Relaxed structures: ZnO

Hydrostatic pressure was applied to ZnO. The atoms and the lattice relaxed at each pressure.

ZnO (P63mc), at 2 GPa, relaxed in PBE (VASP):
{"group": "P6_3mc", "cell": {"a": 3.27, "c": 5.278}, "sites": [["O", "2b", "1/3", "2/3", 0.3797], ["Zn", "2b", "1/3", "2/3", 0.0007]]}

ZnO (P63mc), at 6 GPa, relaxed in PBE (VASP):
{"group": "P6_3mc", "cell": {"a": 3.241, "c": 5.23}, "sites": [["O", "2b", "1/3", "2/3", 0.3797], ["Zn", "2b", "1/3", "2/3", 0.0006]]}
